Relaxed structures: TaN

In TaN, every Ta atom was replaced by Mo or W. Each began in the structure of TaN, and the atoms and the lattice relaxed within its symmetry.

TaN (P-62m), relaxed in SOGGA (VASP):
{"group": "P-62m", "cell": {"a": 5.17, "c": 2.894}, "sites": [["N", "3f", 0, 0.394, 0], ["Ta", "1a", 0, 0, 0], ["Ta", "2d", "1/3", "2/3", 0.5]]}

MoN (P-62m), relaxed in r2SCAN (our DFT code):
{"group": "P-62m", "cell": {"a": 5.132, "c": 2.837}, "sites": [["Mo", "1a", 0, 0, 0], ["Mo", "2d", "1/3", "2/3", 0.5], ["N", "3f", 0, 0.3852, 0]]}

MoN (P-62m), relaxed in SOGGA (VASP):
{"group": "P-62m", "cell": {"a": 5.082, "c": 2.819}, "sites": [["Mo", "1a", 0, 0, 0], ["Mo", "2d", "1/3", "2/3", 0.5], ["N", "3f", 0, 0.3878, 0]]}

WN (P-62m), relaxed in r2SCAN (our DFT code):
{"group": "P-62m", "cell": {"a": 5.084, "c": 2.918}, "sites": [["N", "3f", 0, 0.3863, 0], ["W", "1a", 0, 0, 0], ["W", "2d", "1/3", "2/3", 0.5]]}

WN (P-62m), relaxed in SOGGA (VASP):
{"group": "P-62m", "cell": {"a": 5.054, "c": 2.901}, "sites": [["N", "3f", 0, 0.3897, 0], ["W", "1a", 0, 0, 0], ["W", "2d", "1/3", "2/3", 0.5]]}

WN (P-62m), held on the lattice of TaN, relaxed in r2SCAN (our DFT code):
{"group": "P-62m", "cell": {"a": 5.201, "c": 2.91}, "sites": [["N", "3f", 0, 0.3825, 0], ["W", "1a", 0, 0, 0], ["W", "2d", "1/3", "2/3", 0.5]]}

WN (P-62m), held on the lattice of TaN, relaxed in PBEsol (our DFT code):
{"group": "P-62m", "cell": {"a": 5.179, "c": 2.896}, "sites": [["N", "3f", 0, 0.3847, 0], ["W", "1a", 0, 0, 0], ["W", "2d", "1/3", "2/3", 0.5]]}

WN (P-62m), held on the lattice of TaN, relaxed in SOGGA (VASP):
{"group": "P-62m", "cell": {"a": 5.17, "c": 2.894}, "sites": [["N", "3f", 0, 0.3859, 0], ["W", "1a", 0, 0, 0], ["W", "2d", "1/3", "2/3", 0.5]]}
